Sr3WO6 (Fm-3m)

Sr3WO6 was built from Ba3WO6 (Fm-3m) by replacing Ba by Sr.

How was it computed?
r2SCAN: meta-GGA DFT (VASP), gave the structure
HSE06@PBE: hybrid DFT (GPAW), at the r2SCAN geometry
PBEsol: plane-wave DFT (GPAW), relaxed for itself
PET-MAD-S 1.6: machine-learned potential, relaxed for itself

Computing times, on virtual CPUs of a shared Intel Xeon server
Method | k-points | One run
r2SCAN (VASP) | 5×5×5 | not given
r2SCAN (GPAW) | 5×5×5 | 12 min on 4 CPUs
PBEsol (GPAW) | 5×5×5 | 2.2 min on 2 CPUs
mBJ (VASP) | 5×5×5 | not given
HSE06@PBE (GPAW) | 3×3×3 | 1.8 min on 4 CPUs
PET-MAD-S 1.6 | n/a | under 1 s on 1 CPU
One run is the wall time to compute the 10-atom cell from scratch, at fixed geometry with those k-points, plus any analysis of its bands, orbitals and charges, which differs between methods.

A machine-learned potential finds that this structure, once disturbed, distorts and gains at least 120 meV per atom. Spin-orbit coupling is left out of the properties listed below, though the crystal holds W.

What does the calculation predict?
Property | r2SCAN | HSE06@PBE | PBEsol | PET-MAD-S 1.6
Band gap (eV) | 3.23 | 4.57 | 2.77 | n/a
Formation energy (eV/atom) | −2.874 | n/a | −2.663 | n/a
Volume per atom (Å³) | 15.46 | n/a | 15.22 | 15.30
Harmonic-mean electron mass (m_e) | 0.811 | n/a | 0.760 | n/a

In r2SCAN the gap is indirect; the valence edge is mainly O p; the conduction edge is mainly W d. mBJ in the program VASP disagrees on the harmonic-mean electron mass, giving 1.054 m_e.

What is known of its stability?
At 0 K, PET-MAD-S 1.6 finds it unstable, with imaginary vibration at the zone centre (down to 156i cm⁻¹).

Where are the atoms?
The crystal is cubic (Fm-3m). Its primitive cell in POSCAR format:
Sr3WO6
1.0
0 4.2599 4.2599
4.2599 0 4.2599
4.2599 4.2599 0
O Sr W
6 3 1
Direct
0.7749 0.2251 0.7749
0.2251 0.7749 0.7749
0.7749 0.2251 0.2251
0.2251 0.2251 0.7749
0.2251 0.7749 0.2251
0.7749 0.7749 0.2251
0.75 0.75 0.75
0.5 0.5 0.5
0.25 0.25 0.25
0 0 0

W has 6 O at 1.92 Å.